Relaxed structures: NaTaO3

In NaTaO3 at 3 GPa, every O atom was replaced by S or Se. Each began in the structure of NaTaO3, and the atoms and the lattice relaxed at 3 GPa within its symmetry.

NaTaO3 (Pnma), at 3 GPa, relaxed in PBEsol:
{"group": "Pnma", "cell": {"a": 5.11, "b": 10.385, "c": 4.659}, "sites": [["Na", "4a", 0, 0, 0], ["O", "4c", 0.1474, 0.75, 0.2061], ["O", "8d", 0.2222, 0.6288, 0.7164], ["Ta", "4c", 0.0374, 0.25, 0.4353]]}

NaTaO3 (Pnma), at 3 GPa, relaxed in HISS:
{"group": "Pnma", "cell": {"a": 5.099, "b": 10.345, "c": 4.681}, "sites": [["Na", "4a", 0, 0, 0], ["O", "4c", 0.1653, 0.75, 0.2145], ["O", "8d", 0.2281, 0.6299, 0.724], ["Ta", "4c", 0.0287, 0.25, 0.4363]]}

NaTaS3 (Pnma), at 3 GPa, relaxed in PBEsol:
{"group": "Pnma", "cell": {"a": 5.953, "b": 12.995, "c": 4.926}, "sites": [["Na", "4a", 0, 0, 0], ["S", "4c", 0.0093, 0.75, 0.1227], ["S", "8d", 0.1365, 0.6188, 0.612], ["Ta", "4c", 0.1446, 0.25, 0.3847]]}

NaTaS3 (Pnma), at 3 GPa, relaxed in HISS:
{"group": "Pnma", "cell": {"a": 5.986, "b": 12.969, "c": 5.051}, "sites": [["Na", "4a", 0, 0, 0], ["S", "4c", 0.0256, 0.75, 0.1109], ["S", "8d", 0.1362, 0.6184, 0.611], ["Ta", "4c", 0.1368, 0.25, 0.3763]]}

NaTaSe3 (Pnma), at 3 GPa, relaxed in PBEsol:
{"group": "Pnma", "cell": {"a": 5.986, "b": 12.543, "c": 6.084}, "sites": [["Na", "4a", 0, 0, 0], ["Se", "4c", 0.0563, 0.75, 0.084], ["Se", "8d", 0.095, 0.6092, 0.5662], ["Ta", "4c", 0.1545, 0.25, 0.2944]]}

NaTaSe3 (Pnma), at 3 GPa, relaxed in HISS:
{"group": "Pnma", "cell": {"a": 6.119, "b": 12.551, "c": 6.31}, "sites": [["Na", "4a", 0, 0, 0], ["Se", "4c", 0.068, 0.75, 0.0652], ["Se", "8d", 0.1052, 0.6086, 0.5814], ["Ta", "4c", 0.1321, 0.25, 0.301]]}
